Relaxed structures: Sn2GeSi

Hydrostatic pressure was applied to Sn2GeSi. The atoms and the lattice relaxed at each pressure.

Sn2GeSi (P-4m2), relaxed in LDA (VASP):
{"group": "P-4m2", "cell": {"a": 4.278, "c": 6.0}, "sites": [["Ge", "1d", 0, 0, 0.5], ["Si", "1b", 0.5, 0.5, 0], ["Sn", "2g", 0, 0.5, 0.7538]]}

Sn2GeSi (P-4m2), relaxed in SOGGA (VASP):
{"group": "P-4m2", "cell": {"a": 4.271, "c": 6.004}, "sites": [["Ge", "1d", 0, 0, 0.5], ["Si", "1b", 0.5, 0.5, 0], ["Sn", "2g", 0, 0.5, 0.7544]]}

Sn2GeSi (P-4m2), at 2 GPa, relaxed in r2SCAN (VASP):
{"group": "P-4m2", "cell": {"a": 4.252, "c": 5.99}, "sites": [["Ge", "1d", 0, 0, 0.5], ["Si", "1b", 0.5, 0.5, 0], ["Sn", "2g", 0, 0.5, 0.7543]]}

Sn2GeSi (P-4m2), at 2 GPa, relaxed in PBEsol (Quantum ESPRESSO):
{"group": "P-4m2", "cell": {"a": 4.245, "c": 5.968}, "sites": [["Ge", "1d", 0, 0, 0.5], ["Si", "1b", 0.5, 0.5, 0], ["Sn", "2g", 0, 0.5, 0.7545]]}

Sn2GeSi (P-4m2), at 2 GPa, relaxed in LDA (VASP):
{"group": "P-4m2", "cell": {"a": 4.229, "c": 5.944}, "sites": [["Ge", "1d", 0, 0, 0.5], ["Si", "1b", 0.5, 0.5, 0], ["Sn", "2g", 0, 0.5, 0.7539]]}

Sn2GeSi (P-4m2), at 2 GPa, relaxed in SOGGA (VASP):
{"group": "P-4m2", "cell": {"a": 4.227, "c": 5.941}, "sites": [["Ge", "1d", 0, 0, 0.5], ["Si", "1b", 0.5, 0.5, 0], ["Sn", "2g", 0, 0.5, 0.7544]]}

Sn2GeSi (P-4m2), at 4 GPa, relaxed in r2SCAN (VASP):
{"group": "P-4m2", "cell": {"a": 4.213, "c": 5.935}, "sites": [["Ge", "1d", 0, 0, 0.5], ["Si", "1b", 0.5, 0.5, 0], ["Sn", "2g", 0, 0.5, 0.7543]]}

Sn2GeSi (P-4m2), at 4 GPa, relaxed in PBEsol (Quantum ESPRESSO):
{"group": "P-4m2", "cell": {"a": 4.205, "c": 5.912}, "sites": [["Ge", "1d", 0, 0, 0.5], ["Si", "1b", 0.5, 0.5, 0], ["Sn", "2g", 0, 0.5, 0.7545]]}

Sn2GeSi (P-4m2), at 4 GPa, relaxed in LDA (VASP):
{"group": "P-4m2", "cell": {"a": 4.191, "c": 5.891}, "sites": [["Ge", "1d", 0, 0, 0.5], ["Si", "1b", 0.5, 0.5, 0], ["Sn", "2g", 0, 0.5, 0.754]]}

Sn2GeSi (P-4m2), at 4 GPa, relaxed in SOGGA (VASP):
{"group": "P-4m2", "cell": {"a": 4.189, "c": 5.887}, "sites": [["Ge", "1d", 0, 0, 0.5], ["Si", "1b", 0.5, 0.5, 0], ["Sn", "2g", 0, 0.5, 0.7544]]}

Sn2GeSi (P-4m2), at 8 GPa, relaxed in r2SCAN (VASP):
{"group": "P-4m2", "cell": {"a": 4.149, "c": 5.842}, "sites": [["Ge", "1d", 0, 0, 0.5], ["Si", "1b", 0.5, 0.5, 0], ["Sn", "2g", 0, 0.5, 0.7544]]}

Sn2GeSi (P-4m2), at 8 GPa, relaxed in PBEsol (Quantum ESPRESSO):
{"group": "P-4m2", "cell": {"a": 4.139, "c": 5.817}, "sites": [["Ge", "1d", 0, 0, 0.5], ["Si", "1b", 0.5, 0.5, 0], ["Sn", "2g", 0, 0.5, 0.7546]]}

Sn2GeSi (P-4m2), at 8 GPa, relaxed in LDA (VASP):
{"group": "P-4m2", "cell": {"a": 4.128, "c": 5.8}, "sites": [["Ge", "1d", 0, 0, 0.5], ["Si", "1b", 0.5, 0.5, 0], ["Sn", "2g", 0, 0.5, 0.754]]}

Sn2GeSi (P-4m2), at 8 GPa, relaxed in SOGGA (VASP):
{"group": "P-4m2", "cell": {"a": 4.126, "c": 5.794}, "sites": [["Ge", "1d", 0, 0, 0.5], ["Si", "1b", 0.5, 0.5, 0], ["Sn", "2g", 0, 0.5, 0.7545]]}
